Computed properties of HfNbCN (P3m1)

This crystal was derived from HfZrN2 (P-6m2; itself made from ZrN by substitution) by making a 1 + 1 superlattice of N and C (0001) planes, then replacing Zr by Nb.

The geometry is from PBE (Quantum ESPRESSO, 80 Ry cutoff) under symmetry constraints. Values from the machine-learned potential PET-OMAD-S follow a separate relaxation.

Computing times, on virtual CPUs of a shared server
Method | k-points | One run
PBE (Quantum ESPRESSO) | 13×13×7 | 2 min on 2 CPUs
PET-OMAD-S | n/a | under 1 s on 1 CPU
One run is the wall time to compute the 4-atom cell from scratch, at fixed geometry with those k-points, plus any analysis of its bands, orbitals and charges, which differs between methods.

The density of states is a broadened average over interpolated bands, and can be 20% or more from the value at the Fermi level itself. The formation energy's elemental references include diamond-cubic C. The Fermi velocity is from interpolated bands, which at times puts it 10 to 20% too low.

data_HfNbCN
_symmetry_space_group_name_H-M 'P3m1'
_symmetry_Int_Tables_number 156
_cell_length_a 3.13
_cell_length_b 3.13
_cell_length_c 5.444
_cell_angle_alpha 90
_cell_angle_beta 90
_cell_angle_gamma 120
loop_
_atom_site_label
_atom_site_fract_x
_atom_site_fract_y
_atom_site_fract_z
C1 0 0 0.7425
N1 0 0 0.256
Nb1 0.6667 0.3333 0.5073
Hf1 0.3333 0.6667 0.9942

Property | Method and value
Formation energy (eV/atom) | PBE gives −1.071, PET-OMAD-S gives −1.199
Volume per atom (Å³) | PBE gives 11.55, PET-OMAD-S gives 11.20
Bulk modulus (GPa) | PET-OMAD-S gives 265
Density of states at E_F (states/eV per atom) | PBE gives 0.17
Mean Fermi velocity (10⁵ m/s) | PBE gives 4.6

It has no band gap in PBE, and the states at the Fermi level are mainly Hf d and Nb d.

At 0 K, PET-OMAD-S finds no imaginary vibration in a supercell of 32 atoms.